Relaxed structures: TiNbCN

In TiNbCN, every Ti atom was replaced by V, Cr or Zr. Each began in the structure of TiNbCN, and the atoms and the lattice relaxed within its symmetry.

TiNbCN (R3m), relaxed in SCAN (VASP):
{"group": "R3m", "cell": {"a": 3.078, "c": 15.213}, "sites": [["C", "3a", 0, 0, 0.2532], ["N", "3a", 0, 0, 0.7475], ["Nb", "3a", 0, 0, 0.5027], ["Ti", "3a", 0, 0, 0.9966]]}

VNbCN (R3m), relaxed in PBE (VASP):
{"group": "R3m", "cell": {"a": 3.059, "c": 14.911}, "sites": [["C", "3a", 0, 0, 0.2564], ["N", "3a", 0, 0, 0.7479], ["Nb", "3a", 0, 0, 0.5041], ["V", "3a", 0, 0, 0.9916]]}

CrNbCN (R3m), spin-polarized, relaxed in SCAN (VASP):
{"group": "R3m", "cell": {"a": 3.089, "c": 14.581}, "sites": [["C", "3a", 0, 0, 0.7442], ["Cr", "3a", 0, 0, 0.0067], ["N", "3a", 0, 0, 0.2515], ["Nb", "3a", 0, 0, 0.4975]]}

CrNbCN (R3m), held on the lattice of TiNbCN, spin-polarized, relaxed in PBE (VASP):
{"group": "R3m", "cell": {"a": 3.088, "c": 15.245}, "sites": [["C", "3a", 0, 0, 0.742], ["Cr", "3a", 0, 0, 0.0125], ["N", "3a", 0, 0, 0.2481], ["Nb", "3a", 0, 0, 0.4974]]}
